Relaxed structures: LaNi2

Biaxial strain was applied to LaNi2 in the (110) plane. Positive strain is tensile. The atoms and the rest of the lattice relaxed, so that the only stress is the imposed one.

LaNi2 (Fd-3m), -1% biaxial strain in the (110) plane, relaxed in PBE (VASP):
{"group": "Imma", "cell": {"a": 5.162, "b": 5.274, "c": 7.3}, "sites": [["La", "4e", 0, 0.25, 0.877], ["Ni", "4b", 0, 0, 0.5], ["Ni", "4c", 0.25, 0.25, 0.25]]}

LaNi2 (Fd-3m), -0.5% biaxial strain in the (110) plane, relaxed in PBE (VASP):
{"group": "Imma", "cell": {"a": 5.188, "b": 5.244, "c": 7.337}, "sites": [["La", "4e", 0, 0.25, 0.8759], ["Ni", "4b", 0, 0, 0.5], ["Ni", "4c", 0.25, 0.25, 0.25]]}

LaNi2 (Fd-3m), +0.5% biaxial strain in the (110) plane, relaxed in PBE (VASP):
{"group": "Imma", "cell": {"a": 5.186, "b": 5.24, "c": 7.411}, "sites": [["La", "4e", 0, 0.25, 0.8759], ["Ni", "4b", 0, 0, 0.5], ["Ni", "4c", 0.25, 0.25, 0.25]]}

LaNi2 (Fd-3m), +1% biaxial strain in the (110) plane, relaxed in PBE (VASP):
{"group": "Imma", "cell": {"a": 5.159, "b": 5.266, "c": 7.448}, "sites": [["La", "4e", 0, 0.25, 0.8768], ["Ni", "4b", 0, 0, 0.5], ["Ni", "4c", 0.25, 0.25, 0.25]]}

LaNi2 (Fd-3m), +1% biaxial strain in the (110) plane, other dimensions held, relaxed in PBE (VASP):
{"group": "Imma", "cell": {"a": 5.214, "b": 5.266, "c": 7.448}, "sites": [["La", "4e", 0, 0.25, 0.8759], ["Ni", "4b", 0, 0, 0.5], ["Ni", "4c", 0.25, 0.25, 0.25]]}
